Relaxed structures: YVO4

In YVO4, one V atom in 4 was replaced by Sc, Co or Zn. All runs used one cell of 24 atoms, in which the atoms and the lattice relaxed.

Sc substituting for V in YVO4 (I41/a), 1 in 4, spin-polarized, relaxed in r2SCAN:
24
Lattice="2.6558 -2.567 5.5894 -2.6558 2.567 5.5894 -5.1074 -4.9297 0" pbc="T T T"
O -1.011 -0.891 1.75
O -3.822 -4.254 1.894
Y -5.158 -2.414 2.834
Y 0.051 -2.516 2.876
O -3.22 -6.205 3.732
O -1.785 -3.756 3.732
O -3.44 -1.342 3.733
O -1.77 1.444 3.733
O -0.769 -1.269 4.645
O -4.376 -3.757 4.746
Y -7.649 -2.424 5.493
Y -2.668 -2.403 5.493
V 0.062 -4.922 5.622
V 0.04 -0.11 5.622
O -3.843 -5.866 6.529
O -1.162 -4.096 6.529
O -4.002 -0.503 6.588
O -1.208 0.605 6.588
O -1.543 -1.574 7.339
O -3.839 -3.141 7.483
Sc 0.051 -2.516 8.253
V -5.158 -2.414 8.359
O -1.784 -1.196 10.234
O -3.285 -3.638 10.336

Sc substituting for V in YVO4 (I41/a), 1 in 4, spin-polarized, relaxed in PBEsol:
24
Lattice="2.5646 -2.5469 5.5304 -2.5646 2.5469 5.5304 -5.0897 -5.0542 0" pbc="T T T"
O -1.072 -0.872 1.744
O -3.818 -4.318 1.877
V -2.535 -5.064 2.772
Y -5.1 -2.517 2.793
O -3.273 -6.328 3.684
O -1.797 -3.8 3.684
O -3.418 -1.444 3.747
O -1.691 1.464 3.747
O -4.342 -3.874 4.648
O -0.812 -1.26 4.571
V 0.034 -5.009 5.538
Y -7.597 -2.519 5.523
Y -2.602 -2.515 5.523
V -0.014 -0.065 5.538
O -3.86 -5.897 6.467
O -1.21 -4.232 6.467
O -3.887 -0.714 6.456
O -1.222 0.734 6.456
O -1.473 -1.655 7.274
O -3.816 -3.264 7.407
Sc 0.01 -2.537 8.252
Y -2.555 0.01 8.281
O -1.732 -1.267 10.101
O -3.293 -3.707 10.179

Co substituting for V in YVO4 (I41/a), 1 in 4, spin-polarized, relaxed in r2SCAN:
24
Lattice="2.5209 -2.5209 5.5837 -2.5209 2.5209 5.5837 -5.0417 -5.0418 0" pbc="T T T"
O -3.773 -4.3 1.869
O -1.161 -0.721 1.997
Y 0 -2.521 2.832
Co -2.521 0 2.792
O -3.243 -1.354 3.599
O -1.799 1.354 3.599
O -3.259 -6.3 3.701
O -1.782 -3.784 3.701
O -4.339 -3.77 4.665
O -0.75 -1.297 4.735
V 0 -5.035 5.585
Y -7.543 -2.515 5.581
Y -2.541 -2.527 5.581
V 0 -0.006 5.585
O -3.752 -5.783 6.454
O -1.29 -4.301 6.454
O -3.762 -0.714 6.485
O -1.28 0.714 6.485
O -3.789 -3.262 7.452
O -1.36 -1.8 7.581
Y -2.521 -5.042 8.338
V -5.042 -2.521 8.371
O -3.224 -3.793 10.248
O -1.771 -1.224 10.318

Co substituting for V in YVO4 (I41/a), 1 in 4, spin-polarized, relaxed in PBEsol:
24
Lattice="2.5103 -2.5106 5.546 -2.5103 2.5106 5.546 -5.0209 -5.0214 0" pbc="T T T"
O -3.761 -4.278 1.849
O -1.142 -0.72 1.984
Y 0 -2.511 2.815
O -3.231 -1.361 3.575
O -1.789 1.361 3.575
O -3.251 -6.279 3.683
O -1.77 -3.764 3.683
O -4.317 -3.749 4.625
O -0.751 -1.297 4.7
V -0.002 -5.014 5.548
Y -7.511 -2.507 5.544
Y -2.531 -2.514 5.544
V 0.002 -0.007 5.548
O -3.728 -5.765 6.414
O -1.293 -4.277 6.414
O -3.743 -0.713 6.448
O -1.278 0.713 6.448
O -3.77 -3.254 7.395
O -1.369 -1.791 7.53
Y -2.511 -5.021 8.28
V -5.021 -2.511 8.316
Co 0 -2.511 8.317
O -3.214 -3.783 10.171
O -1.759 -1.213 10.246

Zn substituting for V in YVO4 (I41/a), 1 in 4, spin-polarized, relaxed in r2SCAN:
24
Lattice="2.5571 -2.5394 5.6093 -2.5571 2.5394 5.6093 -5.0908 -5.0554 0" pbc="T T T"
O -1.09 -0.802 1.844
O -3.826 -4.355 1.887
Y 0.006 -2.534 2.865
Zn -2.551 0.006 2.879
O -3.259 -6.324 3.721
O -1.82 -3.799 3.721
O -3.399 -1.433 3.731
O -1.704 1.445 3.731
O -4.393 -3.831 4.712
O -0.775 -1.308 4.701
V -0.009 -4.992 5.606
Y -7.564 -2.541 5.563
Y -2.629 -2.503 5.563
V 0.021 -0.075 5.606
O -3.785 -5.857 6.479
O -1.294 -4.265 6.479
O -3.879 -0.6 6.579
O -1.223 0.611 6.579
O -3.811 -3.228 7.496
O -1.455 -1.725 7.453
Y -2.54 -5.061 8.387
V -5.097 -2.522 8.409
O -3.244 -3.753 10.321
O -1.771 -1.22 10.31

Zn substituting for V in YVO4 (I41/a), 1 in 4, spin-polarized, relaxed in PBEsol:
24
Lattice="2.5326 -2.5218 5.5616 -2.5326 2.5218 5.5616 -5.0643 -5.0428 0" pbc="T T T"
O -1.114 -0.837 1.812
O -3.804 -4.327 1.871
V -2.532 -5.043 2.79
Y 0 -2.522 2.805
O -3.25 -6.32 3.701
O -1.814 -3.766 3.701
O -3.377 -1.409 3.729
O -1.688 1.409 3.729
O -4.356 -3.825 4.646
O -0.767 -1.303 4.661
V -0.004 -4.984 5.562
Y -7.552 -2.546 5.559
Y -2.577 -2.496 5.559
V 0.004 -0.06 5.562
O -3.768 -5.814 6.443
O -1.296 -4.272 6.443
O -3.834 -0.685 6.504
O -1.231 0.685 6.504
O -3.792 -3.237 7.433
O -1.418 -1.684 7.373
Y -2.532 -5.043 8.326
Zn 0 -2.522 8.338
O -3.241 -3.739 10.208
O -1.765 -1.218 10.223
